Crystal record: Co4InP10 (R3m)

The starting structure is that of Cu4SnP10 (R3m), with Cu replaced by Co, and Sn replaced by In.

Method
VASP relaxed the atoms and the lattice in PBE, with PBE PAW potentials (P, Co, In_d), a 520 eV cutoff, Gaussian smearing of 0.1 eV and 5×5×5 k-points along the computed cell's own vectors. The spins are collinear and spin–orbit coupling is left out, so no moment has an orbital part. An atom's moment is the part within a sphere round it, so the atoms' moments needn't add up to the cell's.

Computing times, on virtual CPUs of a shared Intel Xeon server
Method | k-points | Work | Runs | Total CPU time
PBE (VASP) | 5×5×5 | 1 cell of 15 atoms, relaxed | 6 | 72 min
A total includes any relaxation, mostly from another method's geometry, and further runs for band edges, spin states, other properties or references, whose cells and meshes can differ.

The PBE formation energy is against the pure elements, each relaxed by the same method, and has no fitted corrections. In a test on known compounds, such values lay typically 0.05 eV per atom from measured enthalpies, and over 0.18 in one case of ten. It doesn't show whether the crystal is stable against other compounds.

Structure
The crystal is trigonal (R3m). Its 15-atom cell in POSCAR format:
Co4InP10
1.0
3.4772 2.0076 5.8323
-3.4772 2.0076 5.8323
0 -4.0152 5.8323
P Co In
10 4 1
Direct
0.0187 0.0187 0.4863
0.0187 0.4863 0.0187
0.8797 0.8797 0.8797
0.8816 0.8816 0.3723
0.9839 0.4954 0.4954
0.4863 0.0187 0.0187
0.8816 0.3723 0.8816
0.3723 0.8816 0.8816
0.4954 0.9839 0.4954
0.4954 0.4954 0.9839
0.0014 0.0014 0.0014
0.8174 0.3968 0.3968
0.3968 0.3968 0.8174
0.3968 0.8174 0.3968
0.4187 0.4187 0.4187

Spin moments in μB, in the same order of atoms:
PBE: 0.00 0.00 0.00 0.00 0.00 0.00 0.00 0.00 0.00 0.00 0.00 0.00 0.00 0.00 0.00

Results
Property | Method and value
Net spin moment of the 15-atom cell | PBE gives 0.00 μB
Formation energy | PBE gives −0.069 eV/atom
Volume | PBE gives 16.29 Å³ per atom

In PBE the state given has no atom with a moment of 0.1 μB or more, and no gap or one of under 0.1 eV. Its spins started with sizes of 2.5 μB on Co. The crystal was first relaxed from a start with parallel spins, and two other patterns of signs were then tried at that geometry. Both ended with much the same moments as the first. An order that wasn't tried may lie lower. The relaxation kept the symmetry of the atoms and their starting spins. Any distortions of under 0.02 Å were then averaged out.